Relaxed structures: Cu4O3

The amount of As in Cu4O3 was varied, by putting it in place of one O atom (site 2 of 2) in cells of 28 and 14 atoms. In each cell the atoms and the lattice relaxed.

Cu4O3 (I41/amd), spin-polarized, relaxed in PBEsol:
{"group": "I4_1/amd", "origin": 2, "cell": {"a": 5.814, "c": 9.722}, "sites": [["Cu", "8c", 0, 0, 0], ["Cu", "8d", 0, 0, 0.5], ["O", "4a", 0, 0.25, 0.875], ["O", "8e", 0, 0.25, 0.1375]]}

Cu4O3 (I41/amd), spin-polarized, relaxed in HISS (doubtful):
{"group": "I4_1/amd", "origin": 2, "cell": {"a": 5.81, "c": 9.848}, "sites": [["Cu", "8c", 0, 0, 0], ["Cu", "8d", 0, 0, 0.5], ["O", "4b", 0, 0.25, 0.375], ["O", "8e", 0, 0.25, 0.1143]]}

As substituting for O (site 2 of 2) in Cu4O3 (I41/amd), 8.33% As, spin-polarized, relaxed in PBEsol:
28
Lattice="3.0024 2.8803 -4.8832 3.0024 2.8803 4.8832 6.0707 -5.8273 0" pbc="T T T"
Cu 9.069 -1.485 -3.532
Cu 3.006 1.418 -3.532
O 6.073 -2.905 -2.427
O 6.038 -0.033 -2.431
O 6.003 2.838 -2.427
O 3.002 2.88 -2.427
Cu 2.168 -0.076 -1.561
Cu 9.907 0.01 -1.561
Cu 4.713 -0.041 -1.206
Cu 7.362 -0.025 -1.206
Cu 7.55 -2.989 -1.145
Cu 4.525 2.922 -1.145
O 3.31 -0.06 -0.086
O 8.765 -0.006 -0.086
O 6.024 -3.015 0.118
O 3.002 2.88 0.107
O 6.052 2.948 0.118
Cu 3.119 -1.476 1.184
Cu 6.053 -1.535 1.202
Cu 9.005 -1.433 1.217
Cu 3.07 1.366 1.217
Cu 8.956 1.41 1.184
Cu 6.022 1.468 1.202
O 6.038 -0.033 2.25
As 3.002 2.88 2.941
Cu 7.532 -0.085 3.617
Cu 4.543 0.018 3.617
O 6.038 -0.033 4.801

As substituting for O (site 2 of 2) in Cu4O3 (I41/amd), 8.33% As, spin-polarized, relaxed in r2SCAN (doubtful):
28
Lattice="2.9941 2.9136 -4.9446 2.9941 2.9136 4.9446 6.0059 -5.8445 0" pbc="T T T"
Cu 8.998 -1.448 -3.595
Cu 2.996 1.431 -3.595
O 6.007 -2.912 -2.476
O 5.997 -0.009 -2.451
O 2.994 2.914 -2.498
O 5.987 2.895 -2.476
Cu 2.139 -0.041 -1.546
Cu 9.855 0.024 -1.546
Cu 7.491 -2.945 -1.18
Cu 4.674 -0.019 -1.224
Cu 7.321 0.001 -1.224
Cu 4.504 2.928 -1.18
O 3.286 -0.05 -0.08
O 8.708 0.033 -0.08
O 5.977 -2.982 0.129
O 2.994 2.914 0.104
O 6.017 2.964 0.129
Cu 3.076 -1.483 1.205
Cu 6.001 -1.513 1.245
Cu 8.94 -1.396 1.213
Cu 3.054 1.379 1.213
Cu 5.993 1.496 1.245
Cu 8.918 1.465 1.205
O 5.997 -0.009 2.308
As 2.994 2.914 2.909
Cu 4.503 0.016 3.684
Cu 7.491 -0.034 3.684
O 5.997 -0.009 4.881

As substituting for O (site 2 of 2) in Cu4O3 (I41/amd), 16.7% As, spin-polarized, relaxed in PBEsol:
14
Lattice="6.0022 -0.0018 -0.0725 -0.0013 5.7601 0.0015 2.9466 -2.8797 4.9714" pbc="T T T"
O 3.138 2.888 -0.022
O 0.089 2.888 0.057
Cu 6.092 1.417 1.11
Cu 6.092 4.355 1.111
Cu 3.12 1.427 1.201
Cu 3.119 4.348 1.202
O 6.036 0.006 2.309
O 3.082 0.007 2.456
As 2.676 2.887 2.922
Cu 6.428 2.885 3.036
Cu 7.546 0.007 3.64
Cu 4.572 0.007 3.709
Cu 4.349 2.888 4.378
O 6.137 2.888 4.872
